Crystal record: Eu5Ge2Bi2 (Cmce)

The starting structure is that of Er5Si2Sb2 (Cmce), with Er replaced by Eu, Si replaced by Ge, and Sb replaced by Bi.

Method
VASP relaxed the atoms and the lattice in PBE+U, with PBE PAW potentials (Ge_d, Eu, Bi), a 520 eV cutoff, Gaussian smearing of 0.1 eV, U = 6 eV on Eu f and 4×4×3 k-points along the computed cell's own vectors. The spins are collinear and spin–orbit coupling is left out, so no moment has an orbital part. An atom's moment is the part within a sphere round it, so the atoms' moments needn't add up to the cell's. In a test, a search of spin orders like the one below ended with antiparallel spins for three in four known antiferromagnets, and with parallel ones for seven in eight ferromagnets.

Computing times, on virtual CPUs of a shared server
Method | k-points | Work | Runs | Total CPU time
PBE+U (VASP) | 4×4×3 | 1 cell of 18 atoms, relaxed | 5 | 100 h
A total includes any relaxation, mostly from another method's geometry, and further runs for band edges, spin states, other properties or references, whose cells and meshes can differ.

The PBE+U formation energy is against the pure elements, each relaxed by the same method, and has no fitted corrections. In a test on known compounds, such values lay typically 0.05 eV per atom from measured enthalpies, and over 0.18 in one case of ten. It doesn't show whether the crystal is stable against other compounds.

Results
Property | Method and value
Net spin moment of the 18-atom cell | PBE+U gives 72.33 μB
Formation energy | PBE+U gives −0.707 eV/atom
Volume | PBE+U gives 33.55 Å³ per atom

In PBE+U the state given has parallel spins, and no gap or one of under 0.1 eV. Its spins started with sizes of 7 μB on Eu. The crystal was first relaxed from a start with parallel spins, and two other patterns of signs were then tried at that geometry. The first state is the one given. The nearest other had antiparallel spins that don't cancel, with a net moment of 58.19 μB for this cell, and lay within 1 meV per atom of Eu of it, above or below. So small a difference leaves the true order open. The relaxation kept the symmetry of the atoms and their starting spins. Any distortions of under 0.02 Å were then averaged out.

Structure
The crystal is orthorhombic, Cmce (No. 64), with a = 16.692 Å, b = 8.596 Å, c = 8.418 Å. These and the sites are of the conventional cell, and the computed one has 18 atoms.

Element | Site | Position | Spin moment in PBE+U (μB)
Ge | 8f | 0, 0.3961, 0.1066 | 0.07
Eu | 16g | 0.1347, 0.1803, 0.3238 | 6.76
Eu | 4a | 0, 0, 0 | 6.78
Bi | 8d | 0.2087, 0, 0 | −0.06